Computed properties of Ba2LiAg3Ge4 (P-4m2)

This crystal was built from Ba2MgAg3Sn4 (P-4m2) by replacing Mg by Li, then replacing Sn by In, then replacing In by Ge.

Method
VASP relaxed the cell in r2SCAN, with PBE PAW potentials (Li_sv, Ge_d, Ag, Ba_sv_GW), a 520 eV cutoff, Gaussian smearing of 0.1 eV. A copy was also relaxed with PBEsol (GPAW) and the machine-learned potential PET-OMat-S.

Computing times, on virtual CPUs of a shared Intel Xeon server
Method | k-points | One run
r2SCAN (VASP) | 7×7×3 | not given
PBEsol (GPAW) | 7×7×3 | 1.7 min on 2 CPUs
SCAN (VASP) | 7×7×3 | not given
PET-OMat-S | n/a | under 1 s on 1 CPU
One run is the wall time to compute the 10-atom cell from scratch, at fixed geometry with those k-points, plus any analysis of its bands, orbitals and charges, which differs between methods.

Optical values are for the mean permittivity over polarisations, from direct transitions, broadened by 0.1 eV or more, and lack excitons, local fields and phonons. They have a k-mesh of their own (10×10×4), which can leave them a few per cent off. Free electrons have Gaussian fillings of 0.2 eV here, and an assumed damping of 0.1 eV. In tests on known metals, the reflectance of orange or red light was typically 5 points off, but up to 30 in coloured ones such as copper and gold. In tests on known crystals, the index and extinction at 193 nm were typically 0.1 off, and at times 0.6. The density of states is a broadened average over interpolated bands, and can be 20% or more from the value at the Fermi level itself.

Structure
The crystal is tetragonal (P-4m2). Its primitive cell in fractional coordinates:
a, b, c = 4.61, 4.61, 10.828 Å; α, β, γ = 90°, 90°, 90°
Li 0 0 0
Ag 0.5 0.5 0
Ag 0 0.5 0.6278
Ag 0.5 0 0.3722
Ge 0.5 0.5 0.5
Ge 0 0 0.5
Ge 0 0.5 0.8737
Ge 0.5 0 0.1263
Ba 0 0.5 0.2475
Ba 0.5 0 0.7525

Properties
Property | r2SCAN | PBEsol | PET-OMat-S
Formation energy (eV/atom) | −0.320 | −0.338 | −0.322
Volume per atom (Å³) | 23.02 | 22.32 | 23.74
Reflectance at 589 nm (%) | 58.5 | 53.5 | n/a
Refractive index at 589 nm | 1.35 | 1.57 | n/a
Extinction coefficient at 193 nm | 1.71 | 1.70 | n/a
Bulk modulus (GPa) | n/a | n/a | 50
Density of states within 0.4 eV of E_F (states/eV per atom) | 0.50 | 0.51 | n/a

It has no band gap in r2SCAN.

Stability
At 0 K, PET-OMat-S finds no imaginary vibration in a supercell of 40 atoms.